Relaxed structures: MnAl6

Shear strain was applied to MnAl6 between [001] and [100]. The strain is the decrease of the right angle between them, in hundredths of a radian. Only the atoms relaxed in the strained cells.

MnAl6 (Cmcm), +1.2% shear strain between [001] and [100], relaxed in r2SCAN:
{"group": "C2/c", "cell": {"a": 7.483, "b": 6.404, "c": 8.732, "beta": 90.69}, "sites": [["Al", "8f", 0.0014, 0.3578, 0.4001], ["Al", "8f", 0.1733, 0.0038, 0.9995], ["Al", "8f", 0.1831, 0.2876, 0.7479], ["Mn", "4e", 0, 0.0413, 0.25]]}

MnAl6 (Cmcm), +1.2% shear strain between [001] and [100], relaxed in PBEsol:
{"group": "C2/c", "cell": {"a": 7.487, "b": 6.417, "c": 8.749, "beta": 90.69}, "sites": [["Al", "8f", 0.0017, 0.3584, 0.3999], ["Al", "8f", 0.1731, 0.0043, 0.9995], ["Al", "8f", 0.1826, 0.2865, 0.7477], ["Mn", "4e", 0, 0.0427, 0.25]]}

MnAl6 (Cmcm), +2.4% shear strain between [001] and [100], relaxed in r2SCAN:
{"group": "C2/c", "cell": {"a": 7.483, "b": 6.404, "c": 8.732, "beta": 91.38}, "sites": [["Al", "8f", 0.0028, 0.3579, 0.4001], ["Al", "8f", 0.1732, 0.0076, 0.9991], ["Al", "8f", 0.183, 0.2876, 0.7459], ["Mn", "4e", 0, 0.0414, 0.25]]}

MnAl6 (Cmcm), +2.4% shear strain between [001] and [100], relaxed in PBEsol:
{"group": "C2/c", "cell": {"a": 7.488, "b": 6.417, "c": 8.75, "beta": 91.38}, "sites": [["Al", "8f", 0.0033, 0.3585, 0.3999], ["Al", "8f", 0.173, 0.0084, 0.999], ["Al", "8f", 0.1825, 0.2864, 0.7455], ["Mn", "4e", 0, 0.0428, 0.25]]}

MnAl6 (Cmcm), +3.6% shear strain between [001] and [100], relaxed in r2SCAN:
{"group": "C2/c", "cell": {"a": 7.484, "b": 6.404, "c": 8.733, "beta": 92.06}, "sites": [["Al", "8f", 0.0041, 0.358, 0.4001], ["Al", "8f", 0.1732, 0.0111, 0.9986], ["Al", "8f", 0.1829, 0.2875, 0.7439], ["Mn", "4e", 0, 0.0415, 0.25]]}

MnAl6 (Cmcm), +3.6% shear strain between [001] and [100], relaxed in PBEsol:
{"group": "C2/c", "cell": {"a": 7.488, "b": 6.417, "c": 8.751, "beta": 92.06}, "sites": [["Al", "8f", 0.0047, 0.3586, 0.3999], ["Al", "8f", 0.1729, 0.0123, 0.9986], ["Al", "8f", 0.1824, 0.2863, 0.7434], ["Mn", "4e", 0, 0.0429, 0.25]]}
